NaLiTa2S4 (P-3m1)

The starting structure is a calculated one from the Open Quantum Materials Database.

How was it computed?
The geometry is from HSE06 (our DFT code, 420 eV cutoff) under symmetry constraints. Single-point runs followed with RPA@r2SCAN (VASP). Values from r2SCAN (our DFT code) follow a separate relaxation.

Computing times, on virtual CPUs of a shared AMD EPYC server
Method | k-points | One run
HSE06 (our DFT code) | 9×9×2 | 54 s on 2 CPUs
r2SCAN (our DFT code) | 9×9×2 | 26 s on 1 CPU
r2SCAN+D3(BJ) (our DFT code) | 9×9×2 | 12 s on 1 CPU
TM (VASP) | 9×9×2 | not given
MN15 (VASP) | 5×5×1 | not given
RPA@r2SCAN (VASP) | n/a | not given
One run is the wall time to compute the 8-atom cell from scratch, at fixed geometry with those k-points, plus any analysis of its bands, orbitals and charges, which differs between methods. The RPA's time for a cell covers about twenty starts of its program, on the primitive cell and several k-meshes, which count as one run.

The formation energy's elemental references include the S8 molecule. The RPA's numerical error is about 5 meV per atom in a crystal with a clear gap and 15 in one without, or at times three times that, so it doesn't resolve smaller differences.

Where are the atoms?
The crystal is trigonal (P-3m1). Its primitive cell in JSON:
{"lattice_angstrom": [[3.3524, 0.0, 0.0], [-1.6762, 2.9033, 0.0], [0.0, 0.0, 13.5625]], "species": ["Li", "Na", "S", "S", "S", "S", "Ta", "Ta"], "fractional": [[0.0, 0.0, 0.5], [0.0, 0.0, 0.0], [0.3333, 0.6667, 0.1484], [0.6667, 0.3333, 0.8516], [0.3333, 0.6667, 0.3784], [0.6667, 0.3333, 0.6216], [0.0, 0.0, 0.2632], [0.0, 0.0, 0.7368]]}

What does the calculation predict?
Property | HSE06 | r2SCAN | RPA@r2SCAN
Band gap (eV) | 1.05 | 0.79 | n/a
Formation energy (eV/atom) | −1.390 | −1.426 | −1.490
Volume per atom (Å³) | 16.50 | 16.65 | n/a
Bulk modulus (GPa) | 91 | 90 | n/a

In HSE06 the gap is indirect. MN15 typically makes a semiconductor's gap 1.1 eV too wide. The hybrid MN15 in the program VASP disagrees on the band gap, giving 2.34 eV.

What is known of its stability?
At 0 K, PBEsol in the program GPAW finds no imaginary vibration at the zone centre.